Relaxed structures: CuSe2

In CuSe2, every Cu atom was replaced by Co, Zn or Cd. Each began in the structure of CuSe2, and the atoms and the lattice relaxed within its symmetry.

CdSe2 (Pa-3), held on the lattice of CuSe2, relaxed in PBEsol (VASP):
{"group": "Pa-3", "cell": {"a": 6.049}, "sites": [["Cd", "4a", 0, 0, 0], ["Se", "8c", 0.1093, 0.6093, 0.8907]]}
